Magnetic moments of Tb2Fe8Co6Tl3 (R-3m)

The starting structure is that of Dy2Fe14Al3 (R-3m), with Dy replaced by Tb, the Fe on one of its sites replaced by Co, and Al replaced by Tl.

VASP relaxed the atoms and the lattice in PBE, with PBE PAW potentials (Fe_pv, Co, Tb_3, Tl_d), a 520 eV cutoff, Gaussian smearing of 0.1 eV and 4×4×4 k-points along the computed cell's own vectors. The spins are collinear and spin–orbit coupling is left out, so no moment has an orbital part. An atom's moment is the part within a sphere round it, so the atoms' moments needn't add up to the cell's. In a test, such moments on V to Ni lay typically 0.2 to 0.4 μB from measured ordered moments. In a test, a search of spin orders like the one below ended with antiparallel spins for three in four known antiferromagnets, and with parallel ones for seven in eight ferromagnets.

Computing times, on virtual CPUs of a shared Intel Xeon server
Method | k-points | Work | Runs | Total CPU time
PBE (VASP) | 4×4×4 | 1 cell of 19 atoms, relaxed | 11 | 9.8 h
A total includes any relaxation, mostly from another method's geometry, and further runs for band edges, spin states, other properties or references, whose cells and meshes can differ.

A machine-learned potential finds that the relaxed structure, once disturbed, distorts and gains about 60 meV per atom or more. The 4f electrons of Tb are frozen in the core, as in Tb³⁺, so no computed moment includes theirs. By Hund's rules the free ion has 9 μB, from spin and orbit together, and a crystal's field can lower that. The PBE formation energy is against the pure elements, each relaxed by the same method, and has no fitted corrections. In a test on known compounds, such values lay typically 0.05 eV per atom from measured enthalpies, and over 0.18 in one case of ten.

Property | Method and value
Net spin moment of the 19-atom cell, without the 4f electrons of Tb | PBE gives 25.87 μB
Formation energy | PBE gives 0.287 eV/atom
Volume | PBE gives 15.41 Å³ per atom

In PBE the state given has antiparallel spins that don't cancel, and no gap or one of under 0.1 eV. Its spins started with sizes of 3 μB on Fe and 2.5 μB on Co. The crystal was first relaxed from a start with parallel spins, and two other patterns of signs were then tried at that geometry. The first state is the one given. The nearest other had antiparallel spins that cancel, and lay 191 meV per atom of Co or Fe above it. An order that wasn't tried may lie lower. The relaxation kept the symmetry of the atoms and their starting spins. Any distortions of under 0.02 Å were then averaged out.

As the formation energy is positive, the crystal is unstable against its elements in this method.

The crystal is trigonal, R-3m (No. 166, hexagonal axes), with a = 8.792 Å, c = 13.121 Å. These and the sites are of the conventional cell, and the computed one has 19 atoms.

Element | Site | Position | Spin moment in PBE, without the 4f electrons of Tb (μB)
Fe | 18h | 0.1790, 0.3580, 0.1661 | 2.25
Fe | 6c | 0, 0, 0.0843 | 2.57
Co | 18f | 0, 0.2927, 0 | 1.51
Tb | 6c | 0, 0, 0.3484 | −0.38
Tl | 9d | 0, 1/2, 1/2 | −0.09